Tetragonal Cs2K2OI2 from first principles

The starting structure is a calculated one, made by putting other elements into a structure from the Materials Project or the Crystallography Open Database and relaxing it with the learned potential PET-OMat.

Method
Structure relaxed by r2SCAN in our DFT code. Also run on that structure: the hybrid HSE06 (our DFT code). Relaxed separately: PBEsol (our DFT code).

Computing times, on virtual CPUs of a shared AMD EPYC server
Method | k-points | One run
r2SCAN (our DFT code) | 5×5×5 | 51 s on 1 CPU
PBEsol (our DFT code) | 5×5×5 | 22 s on 1 CPU
r2SCAN+D3(BJ) (our DFT code) | 5×5×5 | 1.7 min on 1 CPU
DD-RSH-CAM (VASP) | 3×3×3 | not given
HSE06 (our DFT code) | 3×3×3 | 49 s on 1 CPU
One run is the wall time to compute the 7-atom cell from scratch, at fixed geometry with those k-points, plus any analysis of its bands, orbitals and charges, which differs between methods. One run of DD-RSH-CAM (VASP) leaves out the run for its permittivity.

Spin-orbit coupling is left out of the properties listed below, though the crystal holds I. The formation energy's elemental references include the I2 molecule.

Structure
The crystal is tetragonal (I4/mmm). Its primitive cell in fractional coordinates:
a, b, c = 5.497, 5.497, 10.154 Å; α, β, γ = 105.71°, 74.29°, 90°
O 0 0 0
K 0.5 0 0
K 0 0.5 0
I 0.3686 0.6314 0.2629
I 0.6314 0.3686 0.7371
Cs 0.1474 0.8526 0.7051
Cs 0.8526 0.1474 0.2949

Cs has 5 I at 3.90 to 4.15 and 1 O at 2.77 Å; K has 4 I at 3.69 and 2 O at 2.75 Å.

Stability
At 0 K, r2SCAN finds no imaginary vibration at the zone centre.

Properties
Band gap (eV): r2SCAN gives 1.93, HSE06 gives 2.66, PBEsol gives 1.59
Formation energy (eV/atom): r2SCAN gives −1.610, PBEsol gives −1.467
Volume per atom (Å³): r2SCAN gives 40.49, PBEsol gives 38.93
Mean static permittivity: r2SCAN gives 6.4, PBEsol gives 7.0
Bulk modulus (GPa): PBEsol gives 12
Harmonic-mean electron mass (m_e): r2SCAN gives 0.361, PBEsol gives 0.330

In r2SCAN the gap is direct; the valence edge is mainly O p. The hybrid DD-RSH-CAM in the program VASP disagrees on the band gap, giving 4.43 eV. HLE16 in the program VASP disagrees on the harmonic-mean electron mass, giving 0.474 m_e.